Relaxed structures: MgSnS2

Hydrostatic pressure was applied to MgSnS2. The atoms and the lattice relaxed at each pressure.

MgSnS2 (P4/nmm), unstable to distortion according to a learned potential, relaxed in rVV10 (Quantum ESPRESSO):
{"group": "P4/nmm", "origin": 2, "cell": {"a": 4.969, "c": 8.6}, "sites": [["Mg", "2c", 0.25, 0.25, 0.5096], ["S", "2a", 0.25, 0.75, 0], ["S", "2b", 0.25, 0.75, 0.5], ["Sn", "2c", 0.25, 0.25, 0.1399]]}

MgSnS2 (P4/nmm), at 2 GPa, relaxed in r2SCAN+rVV10 (our DFT code):
{"group": "P4/nmm", "origin": 2, "cell": {"a": 4.87, "c": 7.995}, "sites": [["Mg", "2c", 0.25, 0.25, 0.5226], ["S", "2a", 0.25, 0.75, 0], ["S", "2b", 0.25, 0.75, 0.5], ["Sn", "2c", 0.25, 0.25, 0.1434]]}

MgSnS2 (P4/nmm), at 2 GPa, relaxed in rVV10 (Quantum ESPRESSO):
{"group": "P4/nmm", "origin": 2, "cell": {"a": 4.924, "c": 8.032}, "sites": [["Mg", "2c", 0.25, 0.25, 0.5347], ["S", "2a", 0.25, 0.75, 0], ["S", "2b", 0.25, 0.75, 0.5], ["Sn", "2c", 0.25, 0.25, 0.1488]]}

MgSnS2 (P4/nmm), at 2 GPa, relaxed in LDA (CP2K):
{"group": "P4/nmm", "origin": 2, "cell": {"a": 4.816, "c": 7.451}, "sites": [["Mg", "2c", 0.25, 0.25, 0.5771], ["S", "2a", 0.25, 0.75, 0], ["S", "2b", 0.25, 0.75, 0.5], ["Sn", "2c", 0.25, 0.25, 0.1588]]}

MgSnS2 (P4/nmm), at 4 GPa, relaxed in r2SCAN+rVV10 (our DFT code):
{"group": "P4/nmm", "origin": 2, "cell": {"a": 4.829, "c": 7.594}, "sites": [["Mg", "2c", 0.25, 0.25, 0.5485], ["S", "2a", 0.25, 0.75, 0], ["S", "2b", 0.25, 0.75, 0.5], ["Sn", "2c", 0.25, 0.25, 0.1517]]}

MgSnS2 (P4/nmm), at 4 GPa, relaxed in rVV10 (Quantum ESPRESSO):
{"group": "P4/nmm", "origin": 2, "cell": {"a": 4.874, "c": 7.606}, "sites": [["Mg", "2c", 0.25, 0.25, 0.5668], ["S", "2a", 0.25, 0.75, 0], ["S", "2b", 0.25, 0.75, 0.5], ["Sn", "2c", 0.25, 0.25, 0.159]]}

MgSnS2 (P4/nmm), at 4 GPa, relaxed in LDA (CP2K):
{"group": "P4/nmm", "origin": 2, "cell": {"a": 4.764, "c": 7.157}, "sites": [["Mg", "2c", 0.25, 0.25, 0.5994], ["S", "2a", 0.25, 0.75, 0], ["S", "2b", 0.25, 0.75, 0.5], ["Sn", "2c", 0.25, 0.25, 0.168]]}

MgSnS2 (P4/nmm), at 6 GPa, relaxed in r2SCAN+rVV10 (our DFT code):
{"group": "P4/nmm", "origin": 2, "cell": {"a": 4.788, "c": 7.325}, "sites": [["Mg", "2c", 0.25, 0.25, 0.5683], ["S", "2a", 0.25, 0.75, 0], ["S", "2b", 0.25, 0.75, 0.5], ["Sn", "2c", 0.25, 0.25, 0.1587]]}

MgSnS2 (P4/nmm), at 6 GPa, relaxed in rVV10 (Quantum ESPRESSO):
{"group": "P4/nmm", "origin": 2, "cell": {"a": 4.835, "c": 7.387}, "sites": [["Mg", "2c", 0.25, 0.25, 0.5775], ["S", "2a", 0.25, 0.75, 0], ["S", "2b", 0.25, 0.75, 0.5], ["Sn", "2c", 0.25, 0.25, 0.1639]]}

MgSnS2 (P4/nmm), at 6 GPa, relaxed in LDA (CP2K):
{"group": "P4/nmm", "origin": 2, "cell": {"a": 4.716, "c": 6.934}, "sites": [["Mg", "2c", 0.25, 0.25, 0.6198], ["S", "2a", 0.25, 0.75, 0], ["S", "2b", 0.25, 0.75, 0.5], ["Sn", "2c", 0.25, 0.25, 0.1779]]}
